PtAl4 (I4/mmm)

This crystal was derived from CuAl4 (I4/mmm; itself made from Al by substitution) by replacing Cu by Pt.

How was it computed?
We optimised the atoms and lattice with plane-wave PBEsol, keeping the symmetry. For comparison we relaxed it with the machine-learned potential PET-OMAD-S.

Computing times, on virtual CPUs of a shared Intel Xeon (Granite Rapids) server
Method | k-points | One run
PBEsol | 13×13×13 | 38 s on 1 CPU
r2SCAN | 13×13×13 | 1.8 min on 1 CPU
PET-OMAD-S | n/a | under 1 s on 1 CPU
One run is the wall time to compute the 5-atom cell from scratch, at fixed geometry with those k-points, plus any analysis of its bands, orbitals and charges, which differs between methods.

The plasma energy is the unscreened one, from the bands' slopes on the Fermi surface, which was sampled on a fine grid of its own, and not on the k-mesh. It is not the plasmon's energy, which is shifted by transitions between bands. Among metals that have been measured, Drude fits to optical data mostly come within 10% of such values for simple and noble metals. They are up to about 40% lower for transition metals and their compounds, and lower still for strongly correlated ones. The mean over directions is a root mean square. Spin-orbit coupling can matter with Pt: in tests on metals with 5d elements, it lowered the plasma energy by 5% typically and 17% at most. The resistivity is only the part that phonons cause in a perfect, ordered crystal, by the Boltzmann equation with harmonic phonons and no thermal expansion. In tests, half of 39 compounds measured 1.2 to 2 times PBEsol's, in part from their defects. A third measured more, carbides often several times as much, and a few somewhat less. Spin-orbit coupling is left out, and can matter with Pt: in tests with Ta, W, Re, Ir and Pt, leaving it out put the resistivity 4 to 36% low. The mean over directions is the inverse of the mean conductivity, and is near a polycrystal's value.

Where are the atoms?
data_PtAl4
_symmetry_space_group_name_H-M 'I4/mmm'
_symmetry_Int_Tables_number 139
_cell_length_a 2.839
_cell_length_b 2.839
_cell_length_c 19.205
_cell_angle_alpha 90
_cell_angle_beta 90
_cell_angle_gamma 90
loop_
_atom_site_label
_atom_site_fract_x
_atom_site_fract_y
_atom_site_fract_z
Al1 0 0 0.304
Al2 0 0 0.091
Pt1 0 0 0.5

What does the calculation predict?
Property | PBEsol | PET-OMAD-S
Formation energy (eV/atom) | −0.379 | −0.363
Volume per atom (Å³) | 15.48 | 15.41
Resistivity from phonons at 300 K (mean over directions), in μΩ cm | 7.96 | n/a
Drude plasma energy (mean over directions), in eV | 7.40 | n/a

It has no band gap in PBEsol.

What has been measured?
A sample of this composition has been made, with a cell that fits P3c1 (Antonyshyn et al., 2023).

What is known of its stability?
At 0 K, PBEsol finds no imaginary vibration in a supercell of 135 atoms.